Relaxed structures: Cu2ZnSnS4

One point defect at a time was put into Cu2ZnSnS4: Sn-on-Zn antisite; Sn interstitial. The perfect cell has 32 atoms. Its lattice was held, and the atoms relaxed.

A neutral Sn-on-Zn antisite in Cu2ZnSnS4 (I-4), 32-atom cell, relaxed in PBEsol (GPAW):
32
Lattice="5.3825 -5.3825 0 -5.3825 -5.3825 0 0 5.3825 -10.7679" pbc="T T T"
Sn -2.671 2.627 -10.762
Cu -5.356 0.009 -10.736
S -1.703 -0.775 -9.885
S 4.129 -1.318 -9.389
S 1.365 1.235 -9.369
S 1.154 -3.988 -9.319
Cu 2.703 -0.104 -8.118
Cu -2.822 0.077 -8.081
Zn 0.034 2.652 -8.095
Sn -0.432 -2.294 -7.952
S -3.891 -1.468 -6.803
S -1.378 1.329 -6.819
S -1.463 -4.293 -6.605
S 1.642 -1.401 -6.6
Cu -2.65 -2.778 -5.405
Sn 0.099 0.027 -5.357
Sn 0.075 -5.567 -5.28
Cu 2.844 -2.826 -5.311
S -1.401 -1.406 -4.089
S 1.424 -4.004 -3.981
S -1.352 -6.925 -3.856
S -3.946 -3.929 -3.924
Cu -0.012 -2.668 -2.85
Zn -2.664 -5.412 -2.669
Zn 2.747 -5.411 -2.689
Cu 0.062 -8.127 -2.576
S -1.222 -4.008 -1.519
S 1.146 -1.276 -1.5
S 1.325 -6.687 -1.378
S 4.122 -4.113 -1.358
Cu 0.112 -5.263 -0.125
Sn 2.598 -2.661 -0.126

A neutral Sn interstitial in Cu2ZnSnS4 (I-4), 32-atom cell, relaxed in PBEsol (GPAW):
33
Lattice="5.3825 -5.3825 0 -5.3825 -5.3825 0 0 5.3825 -10.7679" pbc="T T T"
Sn 2.686 -2.623 -10.669
Cu 0.017 -5.305 -10.641
S -1.444 -1.192 -9.594
S 1.333 1.191 -9.582
S 1.25 -4.008 -9.288
S 4.14 -1.244 -9.317
Zn -0.322 -2.603 -8.254
Zn 0.166 2.582 -8.253
Cu -2.804 -0.126 -8.166
Cu 2.649 0.071 -8.143
S 1.201 -1.32 -6.977
S -1.358 1.27 -6.999
S -1.491 -3.928 -6.793
S -4.05 -1.465 -6.8
Sn 1.228 -4.091 -6.07
Sn 4.101 -1.214 -6.087
Cu -2.764 -2.689 -5.417
Sn -0.068 0.002 -5.399
S -4.028 -3.943 -4.041
S -1.495 -1.42 -4.035
Cu 3.133 -2.336 -3.65
S -0.77 -6.135 -3.603
S 1.502 -3.722 -3.535
Cu 0.045 -8.102 -2.672
Zn -2.727 -5.269 -2.677
Zn 2.724 -5.415 -2.61
Cu -0.167 -2.498 -2.587
S 1.283 -6.709 -1.357
S 4.214 -4.113 -1.368
S -1.336 -3.964 -1.353
S 1.179 -1.121 -1.37
Sn 2.628 -2.685 -0.212
Cu -0.06 -5.365 -0.132
